Relaxed structures from a DFT study of Sr on Pb's site in PbZrO3 (Pbam)

They can include metastable forms and reference structures, such as a clean host or a free molecule. Learned potentials proposed many of the starting structures, and made any amorphous part.

A periodic cell (O96Pb31SrZr32, charge -2), relaxed in r2SCAN:
160
Lattice="0 11.8259 -8.2202 0 -11.8259 -8.2202 -11.8314 0 -8.2202" pbc="T T T"
O -8.984 0.103 -22.335
O -10.511 -1.85 -20.551
Sr -10.519 1.487 -20.551
O -10.251 4.077 -20.551
O -5.984 -0.052 -18.886
O -8.983 0.102 -18.765
Zr -10.415 -7.384 -18.491
Zr -10.3 -1.469 -18.497
Zr -7.456 1.469 -18.478
Zr -10.423 4.452 -18.49
O -8.681 3.092 -18.383
O -11.578 2.733 -18.301
O -5.694 2.753 -18.307
O -8.995 -3.025 -18.194
O -6.059 -2.88 -18.209
Pb -7.612 -7.361 -16.474
O -10.045 -7.166 -16.456
O -7.706 -4.799 -16.455
Pb -10.604 1.531 -16.454
Pb -10.603 -10.294 -16.424
Pb -10.077 -4.378 -16.434
Pb -7.127 -1.609 -16.429
O -10.625 -1.096 -16.446
O -4.743 -1.082 -16.44
O -7.112 1.177 -16.436
Pb -4.678 1.534 -16.427
Pb -7.611 4.467 -16.404
O -10.043 4.656 -16.425
O -7.706 7.026 -16.426
Pb -10.079 7.451 -16.441
O -3.091 -3.031 -14.686
O -6.064 -2.876 -14.701
O -8.992 8.804 -14.688
O -11.58 -9.092 -14.582
O -9.008 -3.039 -14.642
O -11.573 2.734 -14.57
O -5.652 2.715 -14.585
O -8.688 -8.738 -14.508
O -2.697 3.143 -14.507
O -8.605 3.155 -14.529
Zr -7.457 -10.354 -14.402
Zr -10.42 -7.375 -14.389
Zr -4.479 -7.4 -14.405
Zr -7.337 -4.486 -14.371
Zr -10.307 -1.462 -14.396
Zr -4.385 -1.474 -14.387
Zr -1.512 1.442 -14.381
Zr -7.45 1.45 -14.384
Zr -10.415 4.442 -14.389
Zr -4.516 4.452 -14.377
O -6.141 5.684 -14.427
Zr -7.327 7.354 -14.359
Zr -10.3 10.358 -14.383
O -5.98 -5.998 -14.306
O -8.935 0.052 -14.232
O -3.024 0.05 -14.232
O -3.059 5.958 -14.156
O -8.949 -5.871 -14.086
O -3.047 -5.849 -14.049
O -5.988 -0.071 -13.994
O -0.055 -0.061 -13.986
O -8.993 5.99 -14.047
Pb -4.766 -10.299 -12.327
O -7.267 -9.98 -12.331
O -4.342 -7.705 -12.331
Pb -7.747 -7.457 -12.318
Pb -1.834 -7.489 -12.326
Pb -4.134 -4.519 -12.329
Pb -10.092 -4.339 -12.328
O -7.337 -4.14 -12.331
O -1.648 -4.101 -12.33
O -10.519 -1.852 -12.33
O -4.604 -1.864 -12.331
Pb -7.067 -1.49 -12.329
Pb -1.155 -1.441 -12.327
Pb -10.678 1.514 -12.33
Pb -4.741 1.485 -12.333
O -7.227 1.846 -12.33
O -1.346 1.836 -12.331
O -10.218 4.075 -12.331
O -4.312 4.069 -12.33
Pb -1.805 4.237 -12.331
Pb -7.732 4.329 -12.329
Pb -10.059 7.347 -12.329
Pb -4.038 7.463 -12.332
O -7.658 7.729 -12.331
O -4.588 10.003 -12.33
Pb -7.075 10.384 -12.33
O -5.986 -0.071 -10.667
O -0.052 -0.059 -10.677
O -8.943 -5.877 -10.579
O -3.045 -5.852 -10.613
O -8.991 5.988 -10.616
O -3.055 5.955 -10.505
Zr -1.466 7.384 -10.458
O -5.98 -5.999 -10.356
O -0.079 -6 -10.397
O -8.933 0.05 -10.43
O -3.018 0.045 -10.431
Zr -1.537 -10.34 -10.256
Zr -4.478 -7.401 -10.254
Zr -7.337 -4.484 -10.288
Zr -1.427 -4.47 -10.272
Zr -10.307 -1.462 -10.264
Zr -4.385 -1.473 -10.274
Zr -7.449 1.45 -10.276
Zr -1.512 1.442 -10.28
Zr -4.516 4.452 -10.283
Zr -7.328 7.354 -10.301
Zr -4.384 10.379 -10.27
O -2.747 -8.717 -10.197
O -2.697 3.14 -10.153
O -6.138 5.687 -10.236
O -0.173 5.715 -10.185
O -11.574 2.735 -10.092
O -5.655 2.718 -10.072
O -8.606 3.154 -10.131
O -9.012 -3.044 -10.022
O -3.096 -3.036 -9.978
O -6.066 -2.874 -9.962
O -0.133 -2.885 -9.993
O -0.144 8.942 -9.96
O -3.062 8.836 -9.928
Pb -1.66 4.544 -8.384
O -1.179 -10.65 -8.222
O -4.144 -7.197 -8.215
O -1.765 -4.793 -8.211
Pb -4.105 -4.388 -8.193
Pb -7.125 -1.605 -8.229
Pb -1.226 -1.632 -8.192
O -10.624 -1.096 -8.215
O -4.74 -1.084 -8.222
O -7.112 1.172 -8.224
O -1.177 1.174 -8.219
Pb -4.679 1.536 -8.232
O -4.142 4.632 -8.226
O -1.765 7.033 -8.229
Pb -4.105 7.436 -8.244
Pb -1.227 10.192 -8.245
Pb -1.656 -7.282 -8.054
O -3.06 -2.99 -6.511
O -6.056 -2.882 -6.453
O -0.142 -2.886 -6.48
O -0.127 8.936 -6.452
O -5.696 2.756 -6.361
O -0.181 -6.118 -6.255
Zr -4.383 -1.446 -6.17
Zr -1.538 1.486 -6.184
O -2.748 3.108 -6.247
Zr -1.427 7.355 -6.168
Zr -1.464 -4.442 -5.982
O -2.999 0.044 -5.994
O -0.078 5.826 -6.045
O -5.985 -0.054 -5.778
O -0.073 -0.08 -5.776
O -0.611 -4.45 -4.11
Pb -1.168 -1.38 -4.11
O -1.282 1.818 -4.111
O -0.073 -0.079 -2.446
O -3.001 0.045 -2.228

A periodic cell (O96Pb31SrZr32, charge -1, atomic moments summing to 0.5 μB), relaxed in r2SCAN:
160
Lattice="0 11.8259 -8.2202 0 -11.8259 -8.2202 -11.8314 0 -8.2202" pbc="T T T"
O -9.004 0.119 -22.348
O -10.538 -1.868 -20.551
Sr -10.538 1.455 -20.553
O -10.166 3.989 -20.554
O -5.99 -0.055 -18.881
O -9.003 0.12 -18.752
Zr -10.415 -7.386 -18.485
Zr -10.317 -1.461 -18.491
Zr -7.451 1.452 -18.483
Zr -10.411 4.43 -18.51
O -11.576 2.74 -18.316
O -5.668 2.746 -18.303
O -8.62 3.141 -18.328
O -9.033 -3.044 -18.243
O -6.086 -2.857 -18.214
Pb -10.612 -10.302 -16.452
Pb -10.092 -4.381 -16.461
Pb -7.623 4.445 -16.474
O -10.047 4.702 -16.464
Pb -7.636 -7.411 -16.42
O -10.046 -7.122 -16.422
O -7.712 -4.791 -16.441
Pb -7.121 -1.584 -16.419
O -10.635 -1.077 -16.438
O -4.745 -1.117 -16.446
O -7.121 1.159 -16.445
Pb -10.615 1.529 -16.428
Pb -4.687 1.513 -16.428
O -7.716 7.03 -16.447
Pb -10.093 7.447 -16.426
O -9.034 -3.053 -14.685
O -3.06 -3.009 -14.726
O -11.579 -9.084 -14.571
O -8.633 -8.7 -14.574
O -6.066 -2.875 -14.649
O -11.624 2.782 -14.599
O -5.698 2.782 -14.622
O -8.673 3.113 -14.55
O -2.736 3.121 -14.594
O -9.03 8.78 -14.642
Zr -7.45 -10.377 -14.399
Zr -10.408 -7.397 -14.376
Zr -4.502 -7.376 -14.389
O -6.03 -6.024 -14.372
Zr -7.355 -4.467 -14.377
Zr -10.295 -1.464 -14.385
Zr -4.375 -1.46 -14.389
Zr -7.461 1.479 -14.386
Zr -1.523 1.471 -14.367
Zr -10.418 4.444 -14.401
Zr -4.489 4.436 -14.388
Zr -7.349 7.363 -14.375
Zr -10.317 10.363 -14.393
Zr -1.445 -4.446 -14.329
O -5.951 5.867 -14.268
O -8.899 0.023 -14.209
O -3.011 0.048 -14.243
O -8.944 -5.877 -14.012
O -3.011 -5.878 -14.027
O -0.074 -0.075 -13.994
O -5.951 -0.029 -14.029
O -8.922 5.942 -14.041
O -2.999 5.936 -14
Pb -4.772 -10.32 -12.317
O -7.277 -9.982 -12.333
O -4.302 -7.758 -12.331
Pb -7.718 -7.455 -12.32
Pb -1.814 -7.44 -12.331
Pb -10.055 -4.466 -12.332
Pb -4.19 -4.41 -12.312
O -1.046 -4.19 -12.324
O -7.632 -4.07 -12.336
O -10.513 -1.842 -12.332
O -4.619 -1.813 -12.334
Pb -7.08 -1.432 -12.339
Pb -1.164 -1.435 -12.332
Pb -10.688 1.491 -12.334
Pb -4.745 1.475 -12.34
O -7.22 1.831 -12.332
O -1.374 1.817 -12.332
O -10.248 4.124 -12.331
O -4.303 4.06 -12.332
Pb -7.76 4.423 -12.34
Pb -1.806 4.402 -12.332
Pb -10.143 7.386 -12.335
Pb -4.12 7.359 -12.33
O -7.487 7.727 -12.334
O -4.617 9.98 -12.333
Pb -7.086 10.343 -12.331
O -8.95 -5.875 -10.662
O -0.072 -0.075 -10.673
O -2.999 5.935 -10.665
O -3.019 -5.863 -10.647
O -5.952 -0.031 -10.636
O -8.922 5.943 -10.624
O -8.905 0.026 -10.457
O -3.004 0.04 -10.42
O -0.052 5.844 -10.444
O -5.946 5.872 -10.404
Zr -1.542 -10.367 -10.271
Zr -4.502 -7.375 -10.275
O -0.062 -5.989 -10.291
Zr -7.346 -4.468 -10.299
Zr -1.428 -4.449 -10.319
Zr -10.295 -1.467 -10.277
Zr -4.377 -1.456 -10.279
Zr -7.459 1.472 -10.281
Zr -1.523 1.472 -10.297
Zr -4.49 4.434 -10.276
Zr -7.35 7.36 -10.291
Zr -1.423 7.36 -10.276
Zr -4.394 10.353 -10.282
O -6.083 -6.087 -10.242
O -2.732 -8.693 -10.085
O -11.619 2.777 -10.067
O -8.667 3.113 -10.094
O -2.739 3.118 -10.067
O -9.03 -3.059 -9.988
O -3.08 -3.038 -9.999
O -6.069 -2.876 -10.006
O -5.703 2.785 -10.035
O -3.132 8.754 -10.027
O -0.161 8.968 -10.006
O -0.138 -2.867 -9.918
O -1.177 -10.651 -8.224
Pb -1.718 -7.418 -8.24
O -4.116 -7.096 -8.223
O -1.785 -4.814 -8.206
Pb -4.149 -4.382 -8.217
Pb -7.119 -1.586 -8.245
Pb -1.219 -1.555 -8.231
O -10.626 -1.086 -8.225
O -4.737 -1.126 -8.222
O -7.122 1.154 -8.221
O -1.171 1.169 -8.22
Pb -4.692 1.519 -8.232
Pb -1.723 4.417 -8.196
O -4.121 4.731 -8.222
O -1.783 7.007 -8.237
Pb -4.15 7.437 -8.228
Pb -1.223 10.26 -8.203
O -6.08 -2.864 -6.457
O -0.14 8.958 -6.516
O -3.13 -3.073 -6.422
O -0.163 -2.853 -6.437
O -5.686 2.764 -6.377
O -2.738 3.126 -6.361
Zr -1.423 -4.463 -6.164
Zr -4.393 -1.471 -6.163
Zr -1.545 1.46 -6.172
O -0.061 5.847 -6.144
O -0.052 -5.98 -6.003
O -3.007 0.031 -6.017
O -5.988 -0.058 -5.793
O -0.035 -0.024 -5.776
O -1.636 -4.079 -4.112
Pb -1.152 -1.474 -4.112
O -1.342 1.846 -4.112
O -0.037 -0.027 -2.448
O -3.019 0.042 -2.212

A periodic cell (O48Pb15SrZr16, charge -2), relaxed in r2SCAN:
80
Lattice="-5.9157 0 8.2202 5.9157 0 8.2202 0 11.8259 0" pbc="T T T"
O 0.219 2.755 1.839
Zr -1.425 7.397 2.049
Zr 1.405 4.421 2.066
O 0 8.824 2.132
O -0.093 5.8 2.289
O -0.052 11.756 2.462
Sr 1.266 1.456 4.033
Pb -1.811 4.423 4.025
Pb 1.764 7.403 4.046
O -1.387 1.8 4.114
O 1.667 3.964 4.108
O -1.694 7.709 4.147
O 1.579 10.129 4.141
Pb -1.201 10.346 4.091
O 2.918 5.92 5.752
O -0.149 11.675 5.838
O -2.987 5.92 5.854
O -0.001 5.862 6.005
O -2.96 0.004 6.107
O 2.354 0.635 6.103
Zr -1.507 1.455 6.138
Zr -4.352 10.361 6.149
Zr 1.657 10.468 6.146
Zr 4.306 1.359 6.172
Zr 1.443 4.408 6.167
Zr -1.389 7.336 6.172
Zr 4.444 7.289 6.18
O 0.195 2.788 6.351
O 3.221 3.176 6.397
O -0.069 8.926 6.409
O -2.821 3.039 6.469
O -3.064 8.761 6.493
O 2.794 8.695 6.563
Pb 4.473 10.283 7.883
Pb -4.726 1.492 8.131
Pb -1.135 10.296 8.078
O -1.16 1.177 8.225
O 4.677 1.164 8.223
Pb 1.282 1.47 8.158
Pb -1.772 4.331 8.229
Pb 4.197 4.319 8.232
O -4.167 4.742 8.243
O 1.75 4.674 8.237
O -1.76 7.003 8.241
O 4.203 6.951 8.241
Pb -4.099 7.473 8.24
O -4.745 10.602 8.203
O 1.264 10.745 8.209
Pb 1.688 7.483 8.261
O -0.048 8.886 9.896
O 2.815 8.738 9.975
O -3.071 8.788 9.988
O -2.752 3.104 10.068
O 3.182 3.118 10.123
O 0.116 2.862 10.228
Zr -4.426 10.36 10.232
Zr -1.53 1.406 10.257
Zr 4.387 1.411 10.299
Zr 1.391 4.434 10.287
Zr -1.412 7.413 10.3
Zr 1.494 10.347 10.326
O 2.916 0.021 10.413
O -3.111 0.133 10.415
O -0.04 5.895 10.465
O 0.019 0.014 10.63
O -3.034 5.96 10.641
O 2.918 5.928 10.697
Pb 1.155 1.444 12.27
Pb -1.818 4.335 12.312
O -1.707 7.759 12.343
O 1.659 9.998 12.333
O -1.509 1.728 12.355
O 1.643 4.085 12.358
Pb 1.821 7.338 12.367
Pb -1.38 10.306 12.675
O 0.117 0.078 14.012
O -0.018 5.876 14.235
Zr 1.413 4.407 14.39
O -0.209 9.004 14.437
O 0.119 2.826 14.617

A periodic cell (O96Pb31SrZr32, charge -2), relaxed in r2SCAN:
160
Lattice="0 11.8259 -8.2202 0 -11.8259 -8.2202 -11.8314 0 -8.2202" pbc="T T T"
O -9.023 0.141 -22.418
Sr -10.611 1.51 -20.614
O -10.412 -1.748 -20.536
O -10.164 4.005 -20.547
Pb -7.283 -1.525 -20.19
O -5.783 0.086 -18.861
O -11.806 -5.913 -18.668
O -9.467 0.618 -18.609
Zr -10.398 -7.4 -18.494
Zr -10.211 -1.362 -18.516
Zr -7.533 1.382 -18.505
Zr -10.399 4.437 -18.498
O -6.127 -2.794 -18.44
O -11.663 -8.989 -18.26
O -11.626 2.794 -18.337
O -9.073 -3.14 -18.176
O -5.793 2.852 -18.232
O -8.626 3.173 -18.237
Pb -7.344 -1.501 -16.763
Pb -10.549 1.52 -16.553
Pb -10.129 -4.36 -16.461
O -4.744 -1.207 -16.464
Pb -4.742 1.512 -16.527
Pb -7.623 4.366 -16.461
Pb -10.608 -10.299 -16.429
Pb -7.651 -7.48 -16.403
O -10.059 -7.093 -16.429
O -7.665 -4.822 -16.429
O -10.563 -1.075 -16.449
O -7.16 1.116 -16.447
O -1.165 1.148 -16.437
O -10.084 4.738 -16.435
O -7.694 7.041 -16.43
Pb -10.064 7.451 -16.416
O -3.088 -3.061 -14.656
O -5.723 2.807 -14.671
O -8.999 8.802 -14.675
O -11.603 -9.052 -14.573
O -8.67 -8.735 -14.609
O -9.069 -3.108 -14.629
O -8.649 3.12 -14.579
O -2.742 3.139 -14.616
O -11.674 2.848 -14.498
Zr -7.45 -10.395 -14.387
Zr -10.411 -7.375 -14.378
Zr -4.517 -7.381 -14.382
Zr -7.336 -4.427 -14.391
O -5.994 -2.927 -14.399
Zr -10.295 -1.469 -14.367
Zr -4.424 -1.483 -14.434
Zr -7.442 1.448 -14.376
Zr -1.557 1.453 -14.384
Zr -10.418 4.435 -14.388
Zr -4.506 4.438 -14.389
Zr -7.332 7.398 -14.363
Zr -10.299 10.37 -14.389
O -5.95 -5.943 -14.209
O -8.889 0.016 -14.172
O -3.008 0.026 -14.241
O -5.953 5.884 -14.201
O -8.884 -5.93 -13.965
O -2.981 -5.883 -14.008
O -0.082 -0.065 -14.016
O -5.918 -0.004 -13.975
O -8.917 5.962 -14.006
O -2.995 5.958 -14.006
Pb -4.751 -10.417 -12.36
Pb -1.818 -7.373 -12.362
Pb -4.113 -4.415 -12.36
Pb -7.071 -1.493 -12.382
Pb -10.668 1.455 -12.387
Pb -7.719 4.403 -12.395
Pb -1.813 4.415 -12.362
O -7.337 -10.079 -12.315
O -4.28 -7.739 -12.33
Pb -7.71 -7.399 -12.319
Pb -10.033 -4.451 -12.346
O -7.603 -4.086 -12.312
O -1.631 -4.087 -12.329
O -10.471 -1.846 -12.328
O -4.507 -1.803 -12.323
Pb -1.194 -1.409 -12.321
Pb -4.715 1.4 -12.32
O -1.412 1.815 -12.34
O -7.253 1.856 -12.334
O -10.168 4.088 -12.321
O -4.287 4.072 -12.335
Pb -10.047 7.345 -12.298
Pb -4.103 7.355 -12.296
O -7.613 7.752 -12.313
O -4.258 10.044 -12.339
O -8.904 -5.891 -10.656
O -11.812 0.009 -10.661
O -5.939 -0.019 -10.682
O -8.875 5.911 -10.651
O -2.969 5.936 -10.682
O -2.951 -5.915 -10.635
O -0.165 -0.115 -10.629
O -5.94 -5.923 -10.429
O -8.873 -0.003 -10.434
O -3.045 0.079 -10.418
O -5.892 5.914 -10.426
O -0.006 5.899 -10.44
Zr -1.514 -10.347 -10.28
Zr -4.51 -7.386 -10.286
Zr -7.353 -4.454 -10.275
Zr -1.395 -4.44 -10.278
Zr -10.299 -1.46 -10.287
Zr -4.377 -1.462 -10.284
Zr -7.444 1.459 -10.289
Zr -1.533 1.473 -10.292
Zr -4.488 4.412 -10.272
Zr -7.352 7.309 -10.257
Zr -1.407 7.375 -10.282
Zr -4.335 10.351 -10.287
O -2.811 -8.767 -10.017
O -9.053 -3.077 -9.981
O -3.078 -3.043 -9.994
O -0.086 -2.867 -10.003
O -6.081 -2.843 -10.025
O -5.72 2.804 -10.034
O -8.685 3.083 -10.024
O -2.75 3.139 -10.033
O -3.131 8.709 -9.981
O -0.193 9.013 -10.016
Pb -1.176 -1.515 -8.292
Pb -1.764 -7.43 -8.247
O -4.149 -7.061 -8.22
O -1.734 -4.813 -8.226
Pb -4.166 -4.35 -8.212
Pb -7.104 -1.577 -8.231
O -10.652 -1.106 -8.222
O -4.742 -1.098 -8.242
O -7.117 1.133 -8.225
O -1.165 1.201 -8.23
Pb -4.7 1.443 -8.163
Pb -1.745 4.375 -8.206
O -4.13 4.794 -8.216
O -1.765 7.017 -8.219
Pb -4.136 7.442 -8.195
Pb -1.218 10.322 -8.204
O -3.081 -3.056 -6.509
O -5.982 -2.925 -6.522
O -0.15 -2.833 -6.464
O -5.77 2.851 -6.387
O -2.78 3.104 -6.402
O -0.112 8.957 -6.42
Zr -1.425 -4.428 -6.174
Zr -1.526 1.47 -6.181
Zr -1.402 7.389 -6.156
Zr -4.395 -1.483 -6.132
O -2.943 0 -6.088
O -0.032 -5.944 -5.983
O -0.019 5.897 -5.984
O -5.849 0.065 -5.867
O -0.008 -0.017 -5.775
O -1.636 -4.038 -4.116
Pb -1.236 -1.431 -4.096
O -1.379 1.807 -4.106
O -2.864 -0.059 -2.149

A periodic cell (O48Pb15SrZr16, charge -2), relaxed in r2SCAN:
80
Lattice="-5.9157 0 8.2202 5.9157 0 8.2202 0 11.8259 0" pbc="T T T"
O 0.105 2.857 1.748
O -0.179 8.992 1.757
Zr 1.423 4.472 1.998
Zr -1.439 7.354 2.032
O -0.012 5.926 2.104
O -0.021 0.017 2.375
Sr 1.352 1.529 4.025
O -1.314 1.875 4.097
O 1.38 4.135 4.124
O -1.575 7.672 4.103
O 1.261 9.981 4.084
Pb -1.163 10.373 4.105
Pb 1.763 7.443 4.186
Pb -1.597 4.412 4.426
O -0.015 0.026 5.715
O 3.054 5.829 5.755
O -3.098 6.015 5.786
O 2.852 0.077 5.868
O -2.971 11.82 5.971
Zr -1.504 1.417 6.133
Zr 1.284 4.561 6.117
O 0.555 6.558 6.077
Zr -1.38 7.32 6.142
Zr -4.399 10.363 6.148
Zr 4.327 1.474 6.162
O -2.772 3.131 6.188
Zr 1.48 10.382 6.158
O 2.74 8.753 6.271
O 2.999 3.052 6.364
O -3.118 8.774 6.397
O -0.293 9.128 6.368
O 0.165 2.78 6.513
Pb -1.533 4.406 7.859
Pb 4.08 4.39 8.125
Pb -4.161 7.438 8.135
O -1.291 1.085 8.214
O 4.678 1.126 8.208
Pb -4.789 1.592 8.222
Pb 1.259 1.595 8.245
O -4.146 4.667 8.189
O 1.67 4.848 8.177
O -1.749 7.076 8.184
O 4.067 7.12 8.197
Pb 1.657 7.389 8.22
Pb -1.267 10.251 8.218
Pb 4.713 10.276 8.247
O -4.735 10.722 8.209
O 1.197 10.665 8.205
O 3.002 3.024 9.869
O -3.109 8.788 9.95
O 0.134 2.822 9.996
O -0.194 9.007 10.031
O 2.836 8.834 10.146
Zr -1.567 1.506 10.225
Zr 4.361 1.508 10.306
Zr 1.439 4.463 10.306
O -0.008 5.939 10.34
Zr -1.454 7.365 10.267
Zr -4.399 10.364 10.261
Zr 1.529 10.368 10.265
O -3.014 2.905 10.392
O 2.911 0.049 10.453
O -2.999 0.011 10.562
O -2.949 5.872 10.626
O 2.865 5.99 10.56
O -0.047 0.009 10.673
Pb 1.094 1.472 12.307
O -1.336 1.829 12.343
O 1.282 4.132 12.311
Pb -1.791 4.462 12.263
Pb 1.794 7.372 12.278
O -1.555 7.732 12.311
O 1.28 10.009 12.331
Pb -1.181 10.397 12.281
O -0.043 0.009 14.023
O -0.012 5.953 14.334
Zr 1.377 4.47 14.359
Zr -1.45 7.392 14.368
O 0.09 2.863 14.668
O -0.166 8.988 14.674

A periodic cell (O96Pb31SrZr32, charge -2), relaxed in r2SCAN:
160
Lattice="0 11.8259 -8.2202 0 -11.8259 -8.2202 -11.8314 0 -8.2202" pbc="T T T"
O -8.975 0.084 -22.32
O -10.557 -1.836 -20.538
Sr -10.5 1.468 -20.535
O -10.276 4.047 -20.537
O -5.984 -0.046 -18.848
O -9.003 0.094 -18.757
O -11.262 6.517 -18.57
Zr -10.418 -7.372 -18.509
Zr -10.323 -1.474 -18.497
Zr -7.472 1.471 -18.488
Zr -10.486 4.526 -18.525
O -11.656 -8.995 -18.219
O -9.02 -3.043 -18.233
O -6.046 -2.889 -18.205
O -11.605 2.731 -18.217
O -5.802 2.858 -18.228
O -8.788 3.05 -18.232
Pb -10.57 1.543 -16.458
Pb -7.688 4.375 -16.49
O -10.158 4.816 -16.457
O -7.728 7.105 -16.459
Pb -10.161 7.421 -16.513
Pb -10.638 -10.266 -16.411
Pb -7.687 -7.4 -16.41
O -10.056 -7.065 -16.442
O -7.71 -4.809 -16.439
Pb -10.104 -4.368 -16.44
Pb -7.109 -1.549 -16.446
O -10.642 -1.123 -16.437
O -4.723 -1.133 -16.441
O -7.168 1.106 -16.444
O -1.179 1.138 -16.435
Pb -4.699 1.562 -16.42
O -9.028 -3.062 -14.67
O -3.129 -3.081 -14.692
O -6.087 -2.834 -14.668
O -5.79 2.842 -14.735
O -2.884 3.004 -14.741
O -8.707 3.107 -14.672
O -11.648 -9.011 -14.634
O -8.754 -8.787 -14.616
O -11.625 2.787 -14.593
O -8.998 8.808 -14.519
Zr -7.481 -10.359 -14.389
Zr -10.41 -7.366 -14.376
Zr -7.335 -4.454 -14.384
Zr -10.301 -1.465 -14.386
Zr -4.378 -1.471 -14.385
Zr -7.458 1.48 -14.391
Zr -10.417 4.446 -14.373
Zr -7.353 7.379 -14.396
Zr -10.307 10.356 -14.377
Zr -1.529 1.483 -14.339
Zr -4.483 4.423 -14.35
O -5.989 5.863 -14.321
O -5.909 -5.917 -14.227
O -8.896 0.014 -14.202
O -2.959 -0.005 -14.211
O -3.104 6.038 -14.129
O -8.815 -5.988 -14.041
O -2.994 -5.902 -13.98
O -5.927 0.01 -14.011
O -0.024 -0.01 -14.014
O -8.907 5.928 -14.012
Pb -4.761 -10.265 -12.437
Pb -1.811 -7.43 -12.405
Pb -1.165 -1.461 -12.396
Pb -10.691 1.479 -12.378
Pb -10.047 7.361 -12.376
O -7.328 -10.003 -12.326
O -4.371 -7.735 -12.318
Pb -7.661 -7.328 -12.344
Pb -4.161 -4.519 -12.314
O -7.482 -4.094 -12.339
O -1.627 -4.072 -12.335
O -10.533 -1.858 -12.328
O -4.603 -1.842 -12.335
Pb -7.077 -1.452 -12.32
Pb -4.757 1.453 -12.268
O -1.303 1.84 -12.317
O -7.257 1.88 -12.338
O -10.238 4.072 -12.332
O -4.622 4.125 -12.341
Pb -7.644 4.472 -12.325
Pb -4.13 7.322 -12.33
O -7.501 7.711 -12.328
O -4.609 9.985 -12.327
Pb -7.083 10.39 -12.335
Pb -10.05 -4.351 -12.237
Pb -1.588 4.382 -11.973
O -8.734 -6.018 -10.668
O -2.966 -5.916 -10.679
O -11.822 0.01 -10.656
O -5.944 0.001 -10.698
O -8.923 5.945 -10.655
O -0.064 -0.061 -10.65
O -3.105 6 -10.615
O -5.858 -5.855 -10.434
O -0.017 -5.925 -10.431
O -8.866 -0.015 -10.443
O -3.043 0.05 -10.429
O -6.039 5.825 -10.375
Zr -1.532 -10.356 -10.268
Zr -4.496 -7.381 -10.279
Zr -7.332 -4.452 -10.281
Zr -1.438 -4.459 -10.286
Zr -4.387 -1.497 -10.273
Zr -10.316 -1.45 -10.26
Zr -1.506 1.392 -10.284
Zr -7.472 1.473 -10.281
Zr -4.541 4.434 -10.287
Zr -1.36 7.317 -10.273
Zr -7.361 7.383 -10.278
Zr -4.378 10.364 -10.283
O -2.75 3.132 -10.216
O -9.104 -3.13 -10.136
O -2.804 -8.755 -10.032
O -3.133 -3.074 -10.03
O -0.153 -2.873 -9.972
O -6.135 -2.78 -10.025
O -5.717 2.756 -10.021
O -8.668 3.123 -10.045
O -3.09 8.776 -9.995
O -0.26 9.092 -10.028
Pb -1.528 4.409 -8.559
Pb -4.15 7.455 -8.293
Pb -1.765 -7.473 -8.208
O -4.147 -7.029 -8.243
O -1.774 -4.791 -8.224
Pb -7.113 -1.552 -8.198
Pb -1.222 -1.581 -8.195
O -10.612 -1.164 -8.212
O -4.758 -1.089 -8.218
O -7.115 1.126 -8.22
O -1.232 1.132 -8.21
Pb -4.716 1.517 -8.215
O -4.18 4.666 -8.238
O -1.727 7.013 -8.231
Pb -1.258 10.297 -8.216
Pb -4.16 -4.481 -8.113
O -3.07 -3.007 -6.415
O -6.053 -2.863 -6.445
O -0.161 -2.865 -6.449
O -0.192 8.99 -6.391
O -5.741 2.784 -6.341
Zr -1.423 -4.476 -6.156
Zr -4.373 -1.471 -6.152
Zr -1.551 1.481 -6.181
O -2.856 3.023 -6.158
Zr -4.461 4.44 -6.216
Zr -1.44 7.364 -6.155
O 0 -5.919 -6.05
O -3.012 0.038 -5.976
O -0.015 5.907 -5.961
O -5.984 -0.041 -5.785
O -0.043 -0.043 -5.759
O -1.6 -4.175 -4.094
Pb -1.17 -1.453 -4.058
O -1.288 1.824 -4.091
O -2.947 -0.007 -2.217

A periodic cell (O48Pb15SrZr16, charge -2), relaxed in r2SCAN:
80
Lattice="-5.9157 0 8.2202 5.9157 0 8.2202 0 11.8259 0" pbc="T T T"
O 0.202 2.799 1.893
O -0.19 9.022 1.887
Zr -1.514 1.487 2.104
Zr 1.496 4.424 2.087
Zr -1.386 7.341 2.063
O 0.028 5.908 2.404
O 0.005 11.815 2.401
Pb -1.71 4.419 4.03
Pb -1.137 10.345 3.996
Sr 1.394 1.444 4.093
O 1.659 4.013 4.139
Pb 1.746 7.27 4.098
O -1.616 7.768 4.131
O 1.318 10.046 4.127
O -1.311 1.816 4.159
O 2.846 6.068 5.8
O 0.119 0.105 5.931
O -2.935 5.912 5.85
O 3.116 11.639 5.882
O -3 0.047 6
O 0.045 5.876 6.004
Zr -1.496 1.449 6.18
Zr 4.3 1.548 6.197
Zr 1.532 4.326 6.189
Zr -4.4 4.458 6.201
Zr -1.359 7.331 6.163
Zr -4.347 10.33 6.181
Zr 1.562 10.346 6.177
O 2.389 2.331 6.287
O -0.106 8.957 6.438
O -2.852 3.026 6.496
O -3.072 8.773 6.453
O 2.861 8.786 6.499
O -0.081 3.026 6.654
Pb 4.356 4.465 8.011
O 4.63 1.222 8.223
Pb 1.208 1.478 8.159
Pb -4.637 1.597 8.244
Pb -1.577 4.27 8.202
O 1.884 4.718 8.219
O 4.182 7.012 8.245
O -1.708 7.122 8.229
Pb 1.734 7.389 8.233
Pb -1.195 10.197 8.223
Pb 4.73 10.377 8.225
O -4.705 10.704 8.241
O 1.265 10.665 8.244
O -1.288 1.061 8.263
O -4.256 4.764 8.25
Pb -4.048 7.418 8.297
O -2.875 2.985 9.945
O 0.04 2.978 9.96
O -3.051 8.834 10.001
O -0.154 9.01 10.016
O 2.753 8.669 10.122
O 3.096 3.048 10.207
Zr -1.489 1.492 10.282
Zr 1.467 4.409 10.286
O 0.201 6.069 10.295
Zr -1.366 7.352 10.324
Zr -4.347 10.379 10.289
Zr 1.538 10.367 10.308
O -3.045 6.045 10.545
O 3.064 11.723 10.466
O -3.001 0.074 10.594
O 0.039 0.039 10.693
O 3.011 5.904 10.722
Pb 1.845 7.405 12.242
O -1.566 7.747 12.345
O -1.418 1.841 12.355
O 1.574 4.124 12.354
O 1.389 9.992 12.36
Pb -1.223 10.466 12.419
Pb 1.203 1.446 12.534
Pb -1.591 4.406 12.757
O -0.017 0.009 14.029
O -0.108 5.812 14.355
Zr -1.436 7.448 14.385
O 0.242 2.766 14.573
O -0.153 9.018 14.651
